SrCaMgGa7 (P-4m2)

SrCaMgGa7 was modelled from Sr2MgGa7 (P-4m2) by making a 2 + 2 superlattice of Sr and Ca (001) planes.

How was it computed?
VASP relaxed the cell in r2SCAN, with PBE PAW potentials (Mg, Ca_sv, Ga_d, Sr_sv), a 450 eV cutoff, Gaussian smearing of 0.1 eV. A copy was also relaxed with PBEsol (GPAW) and the machine-learned potential PET-OMat-S.

Computing times, on virtual CPUs of a shared Intel Xeon server
Method | k-points | One run
r2SCAN (VASP) | 8×8×2 | not given
r2SCAN (GPAW) | 8×8×2 | 11 min on 8 CPUs
PBEsol (GPAW) | 8×8×2 | 6.1 min on 8 CPUs
PET-OMat-S | n/a | under 1 s on 1 CPU
One run is the wall time to compute the 20-atom cell from scratch, at fixed geometry with those k-points, plus any analysis of its bands, orbitals and charges, which differs between methods.

The density of states is a broadened average over interpolated bands, and can be 20% or more from the value at the Fermi level itself. The k-mesh alone can make changes of about 3% in the density of states, so its trend here is hardly resolved.

What does the calculation predict?
Property | Method and value
Formation energy (eV/atom) | r2SCAN gives −0.450, PBEsol gives −0.402, PET-OMat-S gives −0.387
Volume per atom (Å³) | r2SCAN gives 20.78, PBEsol gives 20.81, PET-OMat-S gives 21.71
Bulk modulus (GPa) | PET-OMat-S gives 46
Density of states within 0.4 eV of E_F (states/eV per atom) | r2SCAN gives 0.21, PBEsol gives 0.25

It has no band gap in r2SCAN.

What is known of its stability?
At 0 K, PET-OMat-S finds no imaginary vibration in a supercell of 80 atoms.

Where are the atoms?
data_SrCaMgGa7
_symmetry_space_group_name_H-M 'P-4m2'
_symmetry_Int_Tables_number 115
_cell_length_a 4.344
_cell_length_b 4.344
_cell_length_c 22.025
_cell_angle_alpha 90
_cell_angle_beta 90
_cell_angle_gamma 90
loop_
_atom_site_label
_atom_site_fract_x
_atom_site_fract_y
_atom_site_fract_z
Mg1 0 0 0.2474
Ga1 0.5 0.5 0.2476
Ga2 0.5 0.5 0
Ga3 0.5 0.5 0.5
Ga4 0 0 0
Ga5 0 0 0.5
Ga6 0 0.5 0.0657
Ga7 0.5 0 0.4336
Ga8 0 0.5 0.1771
Ga9 0.5 0 0.3189
Ca1 0.5 0 0.1184
Sr1 0 0.5 0.3779